Monoclinic MgZnSnSe4 from first principles

This crystal was built from MgZnSnO4 (C2/m; itself made from Mg2SiO4 by substitution) by replacing O by Se.

The geometry is from PBE (VASP, 520 eV cutoff) under symmetry constraints. Single-point runs followed with the hybrid HSE06@PBE (GPAW). Values from the machine-learned potential MACE-MPA-0 follow a separate relaxation.

Computing times, on virtual CPUs of a shared server
Method | k-points | One run
PBE (VASP) | 4×4×4 | not given
HSE06@PBE (GPAW) | 2×2×2 | 4.4 min on 6 CPUs
MACE-MPA-0 | n/a | under 1 s on 1 CPU
One run is the wall time to compute the 14-atom cell from scratch, at fixed geometry with those k-points, plus any analysis of its bands, orbitals and charges, which differs between methods.

A machine-learned potential finds that this structure, once disturbed, distorts and gains at least 34 meV per atom. The HSE06@PBE k-mesh misses a band edge, which was reached by a step of 0.20 eV along the PBE bands.

data_MgZnSnSe4
_symmetry_space_group_name_H-M 'C2/m'
_symmetry_Int_Tables_number 12
_cell_length_a 13.267
_cell_length_b 7.876
_cell_length_c 6.868
_cell_angle_alpha 90
_cell_angle_beta 99.41
_cell_angle_gamma 90
loop_
_atom_site_label
_atom_site_fract_x
_atom_site_fract_y
_atom_site_fract_z
Se1 0.6386 0 0.3272
Se2 0.1334 0 0.2861
Se3 0.3699 0.2648 0.1991
Mg1 0.25 0.25 0.5
Zn1 0 0 0
Zn2 0 0.5 0.5
Sn1 0.2612 0 0.0222

Mg has 6 Se at 2.63 to 2.81 Å; Sn has 6 Se at 2.68 to 2.93 Å.

Method | Band gap (eV) | Formation energy (eV/atom) | Volume per atom (Å³) | Bulk modulus (GPa)
PBE | 0.16 | −0.561 | 25.29 | n/a
HSE06@PBE | 0.69 | n/a | n/a | n/a
MACE-MPA-0 | n/a | −0.575 | 25.16 | 29

At 0 K, MACE-MPA-0 finds it unstable, with imaginary vibration at the zone centre (down to 79i cm⁻¹).